Relaxed structures: Ti4CrCN4

One point defect at a time was put into Ti4CrCN4: N vacancy (next to 1 Cr and 5 Ti); N vacancy (next to 2 Cr and 4 Ti); C-on-N antisite (next to 2 Cr and 4 Ti). The perfect cell has 30 atoms. Its lattice was held, and the atoms relaxed.

Ti4CrCN4 (C2/m), spin-polarized, not the ground state, relaxed in PBEsol:
{"group": "C2/m", "cell": {"a": 9.809, "b": 2.975, "c": 7.237, "beta": 119.24}, "sites": [["C", "2a", 0, 0, 0], ["Cr", "2c", 0, 0, 0.5], ["N", "4i", 0.0971, 0.5, 0.4026], ["N", "4i", 0.1992, 0, 0.7944], ["Ti", "4i", 0.0973, 0.5, 0.8956], ["Ti", "4i", 0.2009, 0, 0.3003]]}

A neutral N vacancy (next to 1 Cr and 5 Ti) in Ti4CrCN4 (C2/m), 30-atom cell, spin-polarized, not the ground state, relaxed in PBEsol:
29
Lattice="4.9044 -4.4629 0.0122 4.9044 4.4629 0.0122 -3.5512 0 6.3055" pbc="T T T"
C 4.917 -1.492 0.021
C 0.012 0.004 0.009
C 4.886 1.488 0.017
Ti 3.607 -0.058 0.647
Ti 3.607 3.034 0.647
Ti 3.583 -2.975 0.667
N 2.222 -1.48 1.296
N 7.126 -0.008 1.308
Ti 5.816 1.488 1.906
Ti 5.752 -1.425 1.969
Ti 0.847 -0.063 1.957
N 4.449 -2.975 2.548
N 4.414 0.012 2.539
N 4.414 2.963 2.539
Cr 3.154 -1.49 3.145
Cr -1.75 0.003 3.133
Cr 3.173 1.488 3.262
N 1.816 -2.975 3.771
N 1.836 0.012 3.758
N 1.836 2.963 3.758
Ti 0.436 -1.47 4.422
Ti 5.341 -0.018 4.434
Ti 0.438 1.488 4.436
N 4.03 -1.494 5.035
N -0.874 0.006 5.022
N 4.048 1.488 5.049
Ti 2.661 -2.975 5.566
Ti 2.685 -0.004 5.651
Ti 2.685 2.98 5.651

A neutral N vacancy (next to 2 Cr and 4 Ti) in Ti4CrCN4 (C2/m), 30-atom cell, spin-polarized, not the ground state, relaxed in PBEsol:
29
Lattice="4.9044 -4.4629 0.0122 4.9044 4.4629 0.0122 -3.5512 0 6.3055" pbc="T T T"
C 4.906 -1.48 0.026
C 4.906 1.48 0.026
Ti 3.528 0 0.593
Ti 3.576 -2.961 0.668
Ti 3.576 2.961 0.668
N 2.241 -1.474 1.31
N 7.122 0 1.319
N 2.241 1.474 1.31
Ti 5.867 -1.559 1.898
Ti 0.904 0 1.889
Ti 5.867 1.559 1.898
N 4.433 -2.956 2.551
N 4.433 2.956 2.551
Cr 8.041 0 3.14
Cr 3.028 -1.528 3.227
Cr 3.028 1.528 3.227
N 1.808 -3.011 3.771
N 1.837 0 3.773
N 1.808 3.011 3.771
Ti 0.479 -1.483 4.411
Ti 0.479 1.483 4.411
Ti 5.386 0 4.486
N 4.042 -1.475 5.002
N -0.864 0 5.014
N 4.042 1.475 5.002
Ti 2.685 -2.953 5.658
Ti 2.68 0 5.68
Ti 2.685 2.953 5.658
C 6.257 0 6.327

A neutral C-on-N antisite (next to 2 Cr and 4 Ti) in Ti4CrCN4 (C2/m), 30-atom cell, spin-polarized, not the ground state, relaxed in PBEsol:
30
Lattice="4.9044 -4.4629 0.0122 4.9044 4.4629 0.0122 -3.5512 0 6.3055" pbc="T T T"
C 0.003 0 0.009
Ti 3.578 -2.971 0.676
Ti 3.57 0 0.663
Ti 3.578 2.971 0.676
N 2.221 -1.485 1.303
N 7.126 0 1.307
N 2.221 1.485 1.303
Ti 5.8 -1.465 1.934
Ti 0.923 0 1.914
Ti 5.8 1.465 1.934
N 4.429 -2.986 2.55
N 4.429 2.986 2.55
C 4.428 0 2.555
Cr 3.2 -1.472 3.142
Cr 3.2 1.472 3.142
Cr 8.032 0 3.168
N 1.82 -2.976 3.789
N 1.821 0 3.786
N 1.82 2.976 3.789
Ti 0.43 -1.494 4.412
Ti 5.32 0 4.432
Ti 0.43 1.494 4.412
N 4.031 -1.49 5.043
N -0.871 0 5.009
N 4.031 1.49 5.043
Ti 2.674 -2.977 5.649
Ti 2.671 0 5.644
Ti 2.674 2.977 5.649
C 1.35 -1.491 6.309
C 1.35 1.491 6.309
